NbIr6Ge6 (P6/mmm)

NbIr6Ge6 was built from NbRh6Ge6 (P6/mmm; itself made from TiCo6Ge6 by substitution) by replacing Rh by Ir.

PBEsol: plane-wave DFT, gave the structure
MACE-MPA-0: machine-learned potential, relaxed for itself
r2SCAN: meta-GGA DFT, at the PBEsol geometry

Computing times, on virtual CPUs of a shared Intel Xeon (Granite Rapids) server
Method | k-points | One run
PBEsol | 7×7×5 | 1.9 min on 1 CPU
r2SCAN | 7×7×5 | 5.5 min on 2 CPUs
MACE-MPA-0 | n/a | under 1 s on 1 CPU
One run is the wall time to compute the 13-atom cell from scratch, at fixed geometry with those k-points, plus any analysis of its bands, orbitals and charges, which differs between methods.

A machine-learned potential finds that this structure, once disturbed, distorts and gains at least 138 meV per atom. The density of states is a broadened average over interpolated bands, and can be 20% or more from the value at the Fermi level itself.

The crystal is hexagonal (P6/mmm). Its primitive cell in POSCAR format:
NbIr6Ge6
1.0
5.4222 0 0
-2.7111 4.6958 0
0 0 7.8789
Ge Nb Ir
6 1 6
Direct
0.6667 0.3333 0
0.3333 0.6667 0
0.6667 0.3333 0.5
0.3333 0.6667 0.5
0 0 0.6646
0 0 0.3354
0 0 0
0.5 0.5 0.7518
0.5 0 0.7518
0 0.5 0.7518
0.5 0.5 0.2482
0.5 0 0.2482
0 0.5 0.2482

Formation energy (eV/atom): PBEsol gives −0.135, MACE-MPA-0 gives −0.111
Volume per atom (Å³): PBEsol gives 15.43, MACE-MPA-0 gives 15.80
Bulk modulus (GPa): MACE-MPA-0 gives 235
Density of states within 0.4 eV of E_F (states/eV per atom): PBEsol gives 0.42, r2SCAN gives 0.37

It has no band gap in PBEsol, and the states at the Fermi level are mainly Ir d and Nb d.

At 0 K, MACE-MPA-0 finds it unstable, with imaginary vibration at the zone centre (down to 93i cm⁻¹).